Relaxed structures: SnGeO4

The amount of Sb in SnGeO4 was varied, by putting it in place of one Sn atom in cells of 36 and 24 atoms. In each cell the atoms and the lattice relaxed.

Sb substituting for Sn in SnGeO4 (I41md), 16.7% Sb, relaxed in PBE (VASP):
36
Lattice="0 6.6179 0 6.6469 0 0 3.3235 -3.3089 -9.2797" pbc="T T T"
O 5.381 3.309 -9.171
O 7.913 3.309 -9.171
O 6.647 -1.286 -7.829
O 6.647 1.286 -7.829
Sb 3.323 0 -7.73
Ge 6.647 3.309 -7.748
O 3.323 -2.03 -7.637
O 3.323 2.03 -7.637
O 5.351 3.309 -6.289
O 7.943 3.309 -6.289
Sn 6.647 0 -6.192
Ge 3.323 3.309 -6.174
O 4.565 0 -6.12
O 8.729 0 -6.12
O 3.323 2.016 -4.731
O 3.323 4.602 -4.731
Ge 3.323 0 -4.627
Sn 6.647 3.309 -4.648
O 6.647 -1.251 -4.549
O 6.647 1.251 -4.549
O 2.031 0 -3.187
O 4.616 0 -3.187
Ge 6.647 0 -3.115
Sn 3.323 3.309 -3.08
O 1.263 3.309 -2.996
O 5.384 3.309 -2.996
O 6.647 1.291 -1.651
O 6.647 5.327 -1.651
Ge 6.647 3.309 -1.59
Sn 3.323 0 -1.535
O 3.323 2.059 -1.426
O 3.323 4.559 -1.426
O 1.273 3.309 -0.064
O 5.374 3.309 -0.064
Sn 6.647 0 -0.016
Ge 3.323 3.309 0

Sb substituting for Sn in SnGeO4 (I41md), 25% Sb, relaxed in PBE (VASP):
24
Lattice="0 0 -6.1978 0 6.6287 0 6.658 0 0" pbc="T T T"
O 2.063 0 -6.093
O 4.595 0 -6.093
Ge 3.329 0 -4.663
O 3.329 2.027 -4.745
O 3.329 4.601 -4.745
Sb 0 3.314 -4.647
O 0 1.277 -4.547
O 0 5.352 -4.547
O 2.035 0 -3.197
O 4.623 0 -3.197
Ge 0 0 -3.092
Sn 3.329 3.314 -3.102
O 1.248 3.314 -3.027
O 5.41 3.314 -3.027
O 0 1.297 -1.645
Ge 0 3.314 -1.564
O 0 5.331 -1.645
Sn 3.329 0 -1.547
O 3.329 2.065 -1.447
O 3.329 4.563 -1.447
O 1.285 3.314 -0.073
O 5.373 3.314 -0.073
Sn 0 0 -0.005
Ge 3.329 3.314 -0.006
